Relaxed structures: NiCuTe

In NiCuTe, every Cu atom was replaced by Zn or Au. Each began in the structure of NiCuTe, and the atoms and the lattice relaxed within its symmetry.

NiCuTe (F-43m), relaxed in WC (GPAW):
{"group": "F-43m", "cell": {"a": 5.793}, "sites": [["Cu", "4a", 0, 0, 0], ["Ni", "4d", 0.25, 0.25, 0.75], ["Te", "4b", 0, 0, 0.5]]}

NiCuTe (F-43m), relaxed in vdW-DF3-opt1 (Quantum ESPRESSO):
{"group": "F-43m", "cell": {"a": 5.832}, "sites": [["Cu", "4a", 0, 0, 0], ["Ni", "4d", 0.25, 0.25, 0.75], ["Te", "4b", 0, 0, 0.5]]}

NiZnTe (F-43m), relaxed in WC (GPAW):
{"group": "F-43m", "cell": {"a": 5.922}, "sites": [["Ni", "4c", 0.25, 0.25, 0.25], ["Te", "4b", 0, 0, 0.5], ["Zn", "4a", 0, 0, 0]]}

NiZnTe (F-43m), relaxed in r2SCAN+rVV10 (VASP):
{"group": "F-43m", "cell": {"a": 5.936}, "sites": [["Ni", "4d", 0.25, 0.25, 0.75], ["Te", "4b", 0, 0, 0.5], ["Zn", "4a", 0, 0, 0]]}

NiZnTe (F-43m), relaxed in HSE06 (our DFT code):
{"group": "F-43m", "cell": {"a": 5.953}, "sites": [["Ni", "4c", 0.25, 0.25, 0.25], ["Te", "4b", 0, 0, 0.5], ["Zn", "4a", 0, 0, 0]]}

NiAuTe (F-43m), relaxed in WC (GPAW):
{"group": "F-43m", "cell": {"a": 6.072}, "sites": [["Au", "4a", 0, 0, 0], ["Ni", "4c", 0.25, 0.25, 0.25], ["Te", "4b", 0, 0, 0.5]]}

NiAuTe (F-43m), relaxed in vdW-DF3-opt1 (Quantum ESPRESSO):
{"group": "F-43m", "cell": {"a": 6.104}, "sites": [["Au", "4a", 0, 0, 0], ["Ni", "4c", 0.25, 0.25, 0.25], ["Te", "4b", 0, 0, 0.5]]}

NiAuTe (F-43m), relaxed in r2SCAN+rVV10 (VASP):
{"group": "F-43m", "cell": {"a": 6.088}, "sites": [["Au", "4a", 0, 0, 0], ["Ni", "4d", 0.25, 0.25, 0.75], ["Te", "4b", 0, 0, 0.5]]}

NiAuTe (F-43m), relaxed in HSE06 (our DFT code):
{"group": "F-43m", "cell": {"a": 6.087}, "sites": [["Au", "4a", 0, 0, 0], ["Ni", "4d", 0.25, 0.25, 0.75], ["Te", "4b", 0, 0, 0.5]]}

NiAuTe (F-43m), held on the lattice of NiCuTe, spin-polarized, relaxed in r2SCAN (our DFT code):
{"group": "F-43m", "cell": {"a": 5.825}, "sites": [["Au", "4a", 0, 0, 0], ["Ni", "4d", 0.25, 0.25, 0.75], ["Te", "4b", 0, 0, 0.5]]}

NiAuTe (F-43m), held on the lattice of NiCuTe, spin-polarized, relaxed in PBEsol (VASP):
{"group": "F-43m", "cell": {"a": 5.786}, "sites": [["Au", "4a", 0, 0, 0], ["Ni", "4d", 0.25, 0.25, 0.75], ["Te", "4b", 0, 0, 0.5]]}

NiAuTe (F-43m), held on the lattice of NiCuTe, spin-polarized, relaxed in WC (GPAW):
{"group": "F-43m", "cell": {"a": 5.793}, "sites": [["Au", "4a", 0, 0, 0], ["Ni", "4d", 0.25, 0.25, 0.75], ["Te", "4b", 0, 0, 0.5]]}

NiAuTe (F-43m), held on the lattice of NiCuTe, spin-polarized, relaxed in r2SCAN+rVV10 (VASP):
{"group": "F-43m", "cell": {"a": 5.807}, "sites": [["Au", "4a", 0, 0, 0], ["Ni", "4d", 0.25, 0.25, 0.75], ["Te", "4b", 0, 0, 0.5]]}
